Tetragonal PrMnTiSn2 from first principles

PrMnTiSn2 was derived from LaMnTiGe2 (I-4m2) by replacing Ge by Sn, then replacing La by Pr.

Structure relaxed by PBEsol in our DFT code. Relaxed separately: the machine-learned potential MACE-MPA-0.

Computing times, on virtual CPUs of a shared AMD EPYC server
Method | k-points | One run
PBEsol (our DFT code) | 9×9×9 | 3.9 min on 2 CPUs
r2SCAN (VASP) | 9×9×9 | not given
mBEEF (VASP) | 9×9×9 | not given
MACE-MPA-0 | n/a | under 1 s on 1 CPU
PBEsol+DMFT (w2dynamics) | 10×10×10 | not given
One run is the wall time to compute the 5-atom cell from scratch, at fixed geometry with those k-points, plus any analysis of its bands, orbitals and charges, which differs between methods. DMFT's k-points and times are for primitive cells, which can have fewer atoms, and one run covers its bands and all the iterations of its loop.

The formation energy's elemental references include antiferromagnetic fcc Mn. PBEsol: Without U the 4f levels lie too near the Fermi level. Bulk PrMnTiSn2 was computed with parallel spins. At its relaxed geometry under PBEsol, the lower of two antiparallel starts ends within 15 meV per magnetic atom, so the true order is left open.

data_PrMnTiSn2
_symmetry_space_group_name_H-M 'I-4m2'
_symmetry_Int_Tables_number 119
_cell_length_a 4.167
_cell_length_b 4.167
_cell_length_c 12.601
_cell_angle_alpha 90
_cell_angle_beta 90
_cell_angle_gamma 90
loop_
_atom_site_label
_atom_site_fract_x
_atom_site_fract_y
_atom_site_fract_z
Ti1 0 0.5 0.25
Mn1 0.5 0 0.25
Sn1 0 0 0.3866
Pr1 0 0 0

Formation energy (eV/atom): MACE-MPA-0 gives −0.372
Volume per atom (Å³): MACE-MPA-0 gives 23.09
Bulk modulus (GPa): MACE-MPA-0 gives 68

The hybrid HSE06 in our DFT code has no result, as its electronic state failed the program's own checks. Dynamical mean-field theory (PBEsol+DMFT in w2dynamics; U = 6 eV and J = 0.76 eV on Mn d; U = 3.7 eV and J = 0.57 eV on Ti d; no 4f states) describes the paramagnet at 600 K. Such results depend on U and J. The paramagnet is a bad metal, in which d electrons of Mn scatter too strongly to form quasiparticles, so it has no mass enhancement. It has unscreened d moments of up to 2.9 μB.

At 0 K, MACE-MPA-0 finds no imaginary vibration in a supercell of 20 atoms.